Relaxed structures: Ta2MoZn

In Ta2MoZn, every Zn atom was replaced by Li or Ga. Each began in the structure of Ta2MoZn, and the atoms and the lattice relaxed within its symmetry.

Ta2MoZn (P4/mmm), relaxed in PBEsol (our DFT code):
{"group": "P4/mmm", "cell": {"a": 3.255, "c": 6.044}, "sites": [["Mo", "1c", 0.5, 0.5, 0], ["Ta", "2g", 0, 0, 0.2471], ["Zn", "1d", 0.5, 0.5, 0.5]]}

Ta2MoZn (P4/mmm), relaxed in SG4 (VASP):
{"group": "P4/mmm", "cell": {"a": 3.258, "c": 6.063}, "sites": [["Mo", "1c", 0.5, 0.5, 0], ["Ta", "2g", 0, 0, 0.2468], ["Zn", "1d", 0.5, 0.5, 0.5]]}

Ta2MoZn (P4/mmm), relaxed in LDA (VASP):
{"group": "P4/mmm", "cell": {"a": 3.239, "c": 5.991}, "sites": [["Mo", "1c", 0.5, 0.5, 0], ["Ta", "2g", 0, 0, 0.248], ["Zn", "1d", 0.5, 0.5, 0.5]]}

Ta2MoZn (P4/mmm), relaxed in r2SCAN+SOC (our DFT code):
{"group": "P4/mmm", "cell": {"a": 3.272, "c": 6.09}, "sites": [["Mo", "1c", 0.5, 0.5, 0], ["Ta", "2g", 0, 0, 0.2469], ["Zn", "1d", 0.5, 0.5, 0.5]]}

Ta2MoZn (P4/mmm), relaxed in HSEsol (our DFT code):
{"group": "P4/mmm", "cell": {"a": 3.243, "c": 6.087}, "sites": [["Mo", "1c", 0.5, 0.5, 0], ["Ta", "2g", 0, 0, 0.2451], ["Zn", "1d", 0.5, 0.5, 0.5]]}

Ta2MoZn (P4/mmm), relaxed in HSE06 (our DFT code):
{"group": "P4/mmm", "cell": {"a": 3.265, "c": 6.146}, "sites": [["Mo", "1c", 0.5, 0.5, 0], ["Ta", "2g", 0, 0, 0.2441], ["Zn", "1d", 0.5, 0.5, 0.5]]}

Ta2MoZn (P4/mmm), relaxed in optB88-vdW (SIESTA):
{"group": "P4/mmm", "cell": {"a": 3.288, "c": 6.102}, "sites": [["Mo", "1c", 0.5, 0.5, 0], ["Ta", "2g", 0, 0, 0.2471], ["Zn", "1d", 0.5, 0.5, 0.5]]}

Ta2MoLi (P4/mmm), relaxed in PBEsol (our DFT code):
{"group": "P4/mmm", "cell": {"a": 3.228, "c": 6.029}, "sites": [["Li", "1d", 0.5, 0.5, 0.5], ["Mo", "1c", 0.5, 0.5, 0], ["Ta", "2g", 0, 0, 0.2493]]}

Ta2MoLi (P4/mmm), relaxed in SG4 (VASP):
{"group": "P4/mmm", "cell": {"a": 3.231, "c": 6.048}, "sites": [["Li", "1d", 0.5, 0.5, 0.5], ["Mo", "1c", 0.5, 0.5, 0], ["Ta", "2g", 0, 0, 0.2489]]}

Ta2MoLi (P4/mmm), relaxed in LDA (VASP):
{"group": "P4/mmm", "cell": {"a": 3.209, "c": 5.959}, "sites": [["Li", "1d", 0.5, 0.5, 0.5], ["Mo", "1c", 0.5, 0.5, 0], ["Ta", "2g", 0, 0, 0.2512]]}

Ta2MoLi (P4/mmm), relaxed in r2SCAN+SOC (our DFT code):
{"group": "P4/mmm", "cell": {"a": 3.248, "c": 6.103}, "sites": [["Li", "1d", 0.5, 0.5, 0.5], ["Mo", "1c", 0.5, 0.5, 0], ["Ta", "2g", 0, 0, 0.2472]]}

Ta2MoLi (P4/mmm), relaxed in HSEsol (our DFT code):
{"group": "P4/mmm", "cell": {"a": 3.224, "c": 6.029}, "sites": [["Li", "1d", 0.5, 0.5, 0.5], ["Mo", "1c", 0.5, 0.5, 0], ["Ta", "2g", 0, 0, 0.2468]]}

Ta2MoLi (P4/mmm), relaxed in HSE06 (our DFT code):
{"group": "P4/mmm", "cell": {"a": 3.246, "c": 6.083}, "sites": [["Li", "1d", 0.5, 0.5, 0.5], ["Mo", "1c", 0.5, 0.5, 0], ["Ta", "2g", 0, 0, 0.2461]]}

Ta2MoLi (P4/mmm), relaxed in optB88-vdW (SIESTA):
{"group": "P4/mmm", "cell": {"a": 3.264, "c": 6.068}, "sites": [["Li", "1d", 0.5, 0.5, 0.5], ["Mo", "1c", 0.5, 0.5, 0], ["Ta", "2g", 0, 0, 0.2506]]}

Ta2MoGa (P4/mmm), relaxed in SG4 (VASP):
{"group": "P4/mmm", "cell": {"a": 3.319, "c": 5.914}, "sites": [["Ga", "1d", 0.5, 0.5, 0.5], ["Mo", "1c", 0.5, 0.5, 0], ["Ta", "2g", 0, 0, 0.2485]]}

Ta2MoGa (P4/mmm), relaxed in LDA (VASP):
{"group": "P4/mmm", "cell": {"a": 3.299, "c": 5.854}, "sites": [["Ga", "1d", 0.5, 0.5, 0.5], ["Mo", "1c", 0.5, 0.5, 0], ["Ta", "2g", 0, 0, 0.249]]}

Ta2MoGa (P4/mmm), relaxed in HSEsol (our DFT code):
{"group": "P4/mmm", "cell": {"a": 3.316, "c": 5.884}, "sites": [["Ga", "1d", 0.5, 0.5, 0.5], ["Mo", "1c", 0.5, 0.5, 0], ["Ta", "2g", 0, 0, 0.2467]]}

Ta2MoGa (P4/mmm), relaxed in optB88-vdW (SIESTA):
{"group": "P4/mmm", "cell": {"a": 3.358, "c": 5.952}, "sites": [["Ga", "1d", 0.5, 0.5, 0.5], ["Mo", "1c", 0.5, 0.5, 0], ["Ta", "2g", 0, 0, 0.2483]]}

Ta2MoLi (P4/mmm), held on the lattice of Ta2MoZn, relaxed in r2SCAN (our DFT code):
{"group": "P4/mmm", "cell": {"a": 3.272, "c": 6.094}, "sites": [["Li", "1d", 0.5, 0.5, 0.5], ["Mo", "1c", 0.5, 0.5, 0], ["Ta", "2g", 0, 0, 0.2468]]}

Ta2MoLi (P4/mmm), held on the lattice of Ta2MoZn, relaxed in PBEsol (our DFT code):
{"group": "P4/mmm", "cell": {"a": 3.255, "c": 6.045}, "sites": [["Li", "1d", 0.5, 0.5, 0.5], ["Mo", "1c", 0.5, 0.5, 0], ["Ta", "2g", 0, 0, 0.2479]]}

Ta2MoLi (P4/mmm), held on the lattice of Ta2MoZn, relaxed in SG4 (VASP):
{"group": "P4/mmm", "cell": {"a": 3.258, "c": 6.062}, "sites": [["Li", "1d", 0.5, 0.5, 0.5], ["Mo", "1c", 0.5, 0.5, 0], ["Ta", "2g", 0, 0, 0.2476]]}

Ta2MoLi (P4/mmm), held on the lattice of Ta2MoZn, relaxed in LDA (VASP):
{"group": "P4/mmm", "cell": {"a": 3.239, "c": 5.991}, "sites": [["Li", "1d", 0.5, 0.5, 0.5], ["Mo", "1c", 0.5, 0.5, 0], ["Ta", "2g", 0, 0, 0.2492]]}

Ta2MoLi (P4/mmm), held on the lattice of Ta2MoZn, relaxed in r2SCAN+SOC (our DFT code):
{"group": "P4/mmm", "cell": {"a": 3.272, "c": 6.09}, "sites": [["Li", "1d", 0.5, 0.5, 0.5], ["Mo", "1c", 0.5, 0.5, 0], ["Ta", "2g", 0, 0, 0.2466]]}

Ta2MoLi (P4/mmm), held on the lattice of Ta2MoZn, relaxed in HSEsol (our DFT code):
{"group": "P4/mmm", "cell": {"a": 3.243, "c": 6.087}, "sites": [["Li", "1d", 0.5, 0.5, 0.5], ["Mo", "1c", 0.5, 0.5, 0], ["Ta", "2g", 0, 0, 0.2446]]}

Ta2MoLi (P4/mmm), held on the lattice of Ta2MoZn, relaxed in HSE06 (our DFT code):
{"group": "P4/mmm", "cell": {"a": 3.265, "c": 6.146}, "sites": [["Li", "1d", 0.5, 0.5, 0.5], ["Mo", "1c", 0.5, 0.5, 0], ["Ta", "2g", 0, 0, 0.2437]]}

Ta2MoLi (P4/mmm), held on the lattice of Ta2MoZn, relaxed in optB88-vdW (SIESTA):
{"group": "P4/mmm", "cell": {"a": 3.288, "c": 6.103}, "sites": [["Li", "1d", 0.5, 0.5, 0.5], ["Mo", "1c", 0.5, 0.5, 0], ["Ta", "2g", 0, 0, 0.2488]]}
